Relaxed structures: CuAlAsBr

In CuAlAsBr, every Br atom was replaced by Cl or I. Each began in the structure of CuAlAsBr, and the atoms and the lattice relaxed within its symmetry.

CuAlAsBr (R3m), unstable to distortion according to a learned potential, relaxed in PBE+D3(BJ) (VASP):
{"group": "R3m", "cell": {"a": 3.751, "c": 20.505}, "sites": [["Al", "3a", 0, 0, 0.9647], ["As", "3a", 0, 0, 0.8477], ["Br", "3a", 0, 0, 0.3776], ["Cu", "3a", 0, 0, 0.56]]}

CuAlAsI (R3m), held on the lattice of CuAlAsBr, relaxed in PBE+D3(BJ) (VASP):
{"group": "R3m", "cell": {"a": 3.751, "c": 20.505}, "sites": [["Al", "3a", 0, 0, 0.0374], ["As", "3a", 0, 0, 0.1543], ["Cu", "3a", 0, 0, 0.4415], ["I", "3a", 0, 0, 0.6168]]}
